Computed properties of SrCaNCl (P-3m1)

This crystal was derived from SrCaNI (P-3m1) by replacing I by Cl.

How was it computed?
The geometry is from r2SCAN (our DFT code, 500 eV cutoff) under symmetry constraints. Single-point runs followed with the hybrid HSE06 (our DFT code). Values from PBEsol (our DFT code) and the machine-learned potential PET-OMat-S follow a separate relaxation.

Computing times, on virtual CPUs of a shared AMD EPYC server
Method | k-points | One run
r2SCAN (our DFT code) | 8×8×2 | 23 s on 1 CPU
PBEsol (our DFT code) | 8×8×2 | 20 s on 1 CPU
r2SCAN+rVV10+SOC (our DFT code) | 8×8×2 | 45 s on 1 CPU
PBE0 (Quantum ESPRESSO) | 5×5×1 | not given
HSE06 (our DFT code) | 6×6×2 | 40 s on 2 CPUs
PET-OMat-S | n/a | under 1 s on 1 CPU
One run is the wall time to compute the 8-atom cell from scratch, at fixed geometry with those k-points, plus any analysis of its bands, orbitals and charges, which differs between methods. Semilocal runs correct the energies, forces and stresses of HSE06 (our DFT code) for a coarse k-mesh, and a single run's time leaves them out.

The HSE06 k-mesh is coarse, which can put its gap about 0.05 eV off.

What does the calculation predict?
Property | Method and value
Band gap (eV) | r2SCAN gives 2.41, HSE06 gives 3.15, PBEsol gives 1.99
Formation energy (eV/atom) | r2SCAN gives −1.734, PBEsol gives −1.579, PET-OMat-S gives −1.577
Volume per atom (Å³) | r2SCAN gives 20.95, PBEsol gives 20.39, PET-OMat-S gives 21.42
Mean static permittivity | r2SCAN gives 13.3, PBEsol gives 14.8
Bulk modulus (GPa) | PBEsol gives 58, PET-OMat-S gives 50
Harmonic-mean electron mass (m_e) | r2SCAN gives 0.759, HSE06 gives 0.754, PBEsol gives 0.747

In r2SCAN the gap is direct; the valence edge is mainly N p; the conduction edge is mainly Sr d.

What is known of its stability?
At 0 K, r2SCAN finds no imaginary vibration at the zone centre.

Where are the atoms?
The crystal is trigonal (P-3m1). Its primitive cell in extended XYZ format, in Å:
8
Lattice="-1.8779 3.2526 0 -1.8779 -3.2526 0 0 0 13.7218" pbc="T T T"
N 0 0 0
N 0 0 6.861
Ca -1.878 -1.084 5.658
Ca -1.878 1.084 8.064
Sr -1.878 -1.084 1.37
Sr -1.878 1.084 12.352
Cl -1.878 -1.084 10.11
Cl -1.878 1.084 3.611

Sr has 3 Cl at 3.12 and 3 N at 2.56 Å; Ca has 3 Cl at 2.98 and 3 N at 2.48 Å.